Orthorhombic CaTe3 from first principles

This crystal was built from SrS3 (Aea2) by replacing Sr by Ca, then replacing S by Te.

Method
The geometry is from r2SCAN (our DFT code, 500 eV cutoff) under symmetry constraints. Single-point runs followed with the hybrid HSE06 (VASP). Values from PBEsol (our DFT code) and the machine-learned potential MACE-MPA-0 follow a separate relaxation.

Computing times, on virtual CPUs of a shared AMD EPYC server
Method | k-points | One run
r2SCAN (our DFT code) | 4×5×5 | 88 s on 1 CPU
r2SCAN (VASP) | 4×5×5 | not given
PBEsol (our DFT code) | 4×5×5 | 69 s on 1 CPU
r2SCAN+D3(BJ) (GPAW) | 4×5×5 | not given
mTASK (VASP) | 4×5×5 | not given
ωB97X (VASP) | 2×3×3 | not given
HSE06 (VASP) | 2×3×3 | not given
MACE-MPA-0 | n/a | under 1 s on 1 CPU
One run is the wall time to compute the 8-atom cell from scratch, at fixed geometry with those k-points, plus any analysis of its bands, orbitals and charges, which differs between methods.

A machine-learned potential finds that this structure, once disturbed, distorts and gains at least 25 meV per atom. Spin-orbit coupling is left out of the properties listed below, though the crystal holds Te.

Properties
Property | Method and value
Band gap (eV) | r2SCAN gives 0.10, HSE06 gives 0.41, PBEsol gives 0.00
Formation energy (eV/atom) | r2SCAN gives −0.798, PBEsol gives −0.669, MACE-MPA-0 gives −0.695
Volume per atom (Å³) | r2SCAN gives 34.14, PBEsol gives 31.61, MACE-MPA-0 gives 34.54
Highest TO phonon at Γ (cm⁻¹) | PBEsol gives 170, MACE-MPA-0 gives 160

The r2SCAN gap is so narrow that the bands may be crossed or inverted.

Stability
At 0 K, PBEsol finds it unstable, with imaginary vibration at the zone centre (down to 57i cm⁻¹).

Structure
The crystal is orthorhombic (Aea2). Its primitive cell in extended XYZ format, in Å:
8
Lattice="7.6115 0 0 0 4.5252 3.9649 0 -4.5252 3.9649" pbc="T T T"
Te 0 0 3.432
Te 3.806 0 7.397
Te 1.243 1.667 5.239
Te 6.369 -1.667 5.239
Te 2.563 -2.859 5.239
Te 5.049 2.859 5.239
Ca 0 0 7.881
Ca 3.806 0 3.916